Relaxed structures: HfMoN2

In HfMoN2, every Mo atom was replaced by Cr, Zr or W. Each began in the structure of HfMoN2, and the atoms and the lattice relaxed within its symmetry.

HfCrN2 (P-6m2), relaxed in PBEsol (GPAW):
{"group": "P-6m2", "cell": {"a": 2.867, "c": 5.527}, "sites": [["Cr", "1e", "2/3", "1/3", 0], ["Hf", "1f", "2/3", "1/3", 0.5], ["N", "2h", "1/3", "2/3", 0.2192]]}

HfZrN2 (P-6m2), relaxed in PBEsol (GPAW):
{"group": "P-6m2", "cell": {"a": 3.084, "c": 5.772}, "sites": [["Hf", "1f", "2/3", "1/3", 0.5], ["N", "2h", "1/3", "2/3", 0.2541], ["Zr", "1e", "2/3", "1/3", 0]]}

HfCrN2 (P-6m2), held on the lattice of HfMoN2, relaxed in PBEsol (GPAW) (doubtful):
{"group": "P-6m2", "cell": {"a": 2.93, "c": 5.782}, "sites": [["Cr", "1e", "2/3", "1/3", 0], ["Hf", "1f", "2/3", "1/3", 0.5], ["N", "2h", "1/3", "2/3", 0.2172]]}
